Ca2ZnO3 (Immm)

This crystal was modelled from Mg2ZnO3 (Immm; itself made from MgO by substitution) by replacing Mg by Ca.

PBE: plane-wave DFT (VASP), gave the structure
MACE-MPA-0: machine-learned potential, relaxed for itself

Computing times, on virtual CPUs of a shared server
Method | k-points | One run
PBE (VASP) | 13×13×13 | 2.8 min on 6 CPUs
MACE-MPA-0 | n/a | under 1 s on 1 CPU
One run is the wall time to compute the 6-atom cell from scratch, at fixed geometry with those k-points, plus any analysis of its bands, orbitals and charges, which differs between methods.

{"space_group": "Immm (No. 71)", "abc_angstrom": [3.294, 4.76, 9.807], "angles": [90, 90, 90], "sites": [["O", "4j", 0.5, 0, 0.1543], ["O", "2d", 0, 0.5, 0], ["Ca", "4i", 0, 0, 0.3358], ["Zn", "2a", 0, 0, 0]]}

Ca has 6 O at 2.30 to 2.42 Å; Zn has 6 O at 2.24 to 2.38 Å.

Property | PBE | MACE-MPA-0
Band gap (eV) | 2.63 | n/a
Formation energy (eV/atom) | −2.370 | −2.502
Volume per atom (Å³) | 12.81 | 12.76
Bulk modulus (GPa) | n/a | 117

In PBE the gap is indirect; the valence edge is mainly O p; the conduction edge is mainly Zn s and O s.

At 0 K, MACE-MPA-0 finds it unstable, with imaginary vibration at the zone centre (down to 121i cm⁻¹).